Tetragonal Zr2Pt12CuAg from first principles

Zr2Pt12CuAg was built from ZrPt6Cu (P4/mmm) by replacing 50% of the Cu by Ag in an ordered pattern.

Method
Structure relaxed by r2SCAN in the program VASP. Relaxed separately: PBEsol (VASP) and the machine-learned potential PET-OMAD-S.

Computing times, on virtual CPUs of a shared Intel Xeon server
Method | k-points | One run
r2SCAN (VASP) | 6×6×6 | not given
r2SCAN (GPAW) | 6×6×6 | 13 min on 8 CPUs
PBEsol (VASP) | 6×6×6 | not given
mBEEF (VASP) | 6×6×6 | not given
PET-OMAD-S | n/a | under 1 s on 1 CPU
One run is the wall time to compute the 16-atom cell from scratch, at fixed geometry with those k-points, plus any analysis of its bands, orbitals and charges, which differs between methods.

The density of states is a broadened average over interpolated bands, and can be 20% or more from the value at the Fermi level itself.

Structure
The crystal is tetragonal (I4/mmm). Its primitive cell in POSCAR format:
Zr2Pt12CuAg
1.0
-3.9912 3.9912 0
-3.9912 -3.9912 0
3.9912 0 7.8783
Ag Cu Zr Pt
1 1 2 12
Direct
0.25 0.25 0.5
0.75 0.75 0.5
0.0016 0.0016 0.0032
0.4984 0.4984 0.9968
0 0.5 0
0.5 0 0
0.25 0.75 0.5
0.75 0.25 0.5
0.3799 0.8727 0.2526
0.8727 0.3799 0.2526
0.6273 0.1201 0.7474
0.1201 0.6273 0.7474
0.8727 0.8727 0.2526
0.3799 0.3799 0.2526
0.1201 0.1201 0.7474
0.6273 0.6273 0.7474

Properties
Formation energy (eV/atom): r2SCAN gives −0.612, PBEsol gives −0.569, PET-OMAD-S gives −0.574
Volume per atom (Å³): r2SCAN gives 15.69, PBEsol gives 15.34, PET-OMAD-S gives 15.31
Bulk modulus (GPa): PET-OMAD-S gives 228
Density of states within 0.4 eV of E_F (states/eV per atom): r2SCAN gives 0.77, PBEsol gives 0.79

It has no band gap in r2SCAN, and the states at the Fermi level are mainly Pt d.

Stability
At 0 K, PET-OMAD-S finds no imaginary vibration in a supercell of 64 atoms. Its r2SCAN energy of mixing from ZrPt6Cu and ZrPt6Ag in the P4/mmm structure is +5 meV/atom.